Relaxed structures: Rb6AuCuO2

Biaxial strain was applied to Rb6AuCuO2 in the (0001) plane. Positive strain is tensile. The atoms and the rest of the lattice relaxed, so that the only stress is the imposed one.

Rb6AuCuO2 (P-6m2), +1.2% biaxial strain in the (0001) plane, relaxed in PBEsol (VASP):
{"group": "P-6m2", "cell": {"a": 7.577, "c": 6.86}, "sites": [["Au", "1d", "1/3", "2/3", 0.5], ["Cu", "1e", "2/3", "1/3", 0], ["O", "2g", 0, 0, 0.2495], ["Rb", "3j", 0.1545, 0.3091, 0], ["Rb", "3k", 0.3084, 0.1542, 0.5]]}

Rb6AuCuO2 (P-6m2), +2.4% biaxial strain in the (0001) plane, relaxed in PBEsol (VASP):
{"group": "P-6m2", "cell": {"a": 7.667, "c": 6.854}, "sites": [["Au", "1d", "1/3", "2/3", 0.5], ["Cu", "1e", "2/3", "1/3", 0], ["O", "2g", 0, 0, 0.2495], ["Rb", "3j", 0.1531, 0.3063, 0], ["Rb", "3k", 0.3056, 0.1528, 0.5]]}

Rb6AuCuO2 (P-6m2), +3.6% biaxial strain in the (0001) plane, relaxed in PBEsol (VASP):
{"group": "P-6m2", "cell": {"a": 7.756, "c": 6.849}, "sites": [["Au", "1d", "1/3", "2/3", 0.5], ["Cu", "1e", "2/3", "1/3", 0], ["O", "2g", 0, 0, 0.2495], ["Rb", "3j", 0.1518, 0.3035, 0], ["Rb", "3k", 0.3029, 0.1514, 0.5]]}

Rb6AuCuO2 (P-6m2), +3.6% biaxial strain in the (0001) plane, other dimensions held, relaxed in PBEsol (VASP):
{"group": "P-6m2", "cell": {"a": 7.756, "c": 6.869}, "sites": [["Au", "1d", "1/3", "2/3", 0.5], ["Cu", "1e", "2/3", "1/3", 0], ["O", "2g", 0, 0, 0.2495], ["Rb", "3j", 0.1516, 0.3033, 0], ["Rb", "3k", 0.3026, 0.1513, 0.5]]}
